Relaxed structures: ZrTe2

Sheets with different numbers of (0001) layers were taken from layered ZrTe2, stacked as in the bulk. Each sheet stands free in vacuum, and its atoms and in-plane lattice relaxed.

A sheet of ZrTe2 (P-3m1), 3 layers, relaxed in PBE+D3(BJ) (VASP):
9
Lattice="3.8787 0 0 -1.9394 3.3591 0 0 0 29.6675" pbc="T T F"
Te 1.939 1.12 6.414
Zr 0 0 8.255
Te 0 2.239 10.078
Te 1.939 1.12 13.009
Zr 0 0 14.834
Te 0 2.239 16.658
Te 1.939 1.12 19.59
Zr 0 0 21.412
Te 0 2.239 23.254

A sheet of ZrTe2 (P-3m1), 5 layers, relaxed in PBE+D3(BJ) (VASP):
15
Lattice="3.8783 0 0 -1.9392 3.3587 0 0 0 42.6913" pbc="T T F"
Te 1.939 1.12 6.398
Zr 0 0 8.236
Te 0 2.239 10.061
Te 1.939 1.12 12.979
Zr 0 0 14.801
Te 0 2.239 16.628
Te 1.939 1.12 19.521
Zr 0 0 21.346
Te 0 2.239 23.17
Te 1.939 1.12 26.064
Zr 0 0 27.89
Te 0 2.239 29.712
Te 1.939 1.12 32.63
Zr 0 0 34.455
Te 0 2.239 36.293
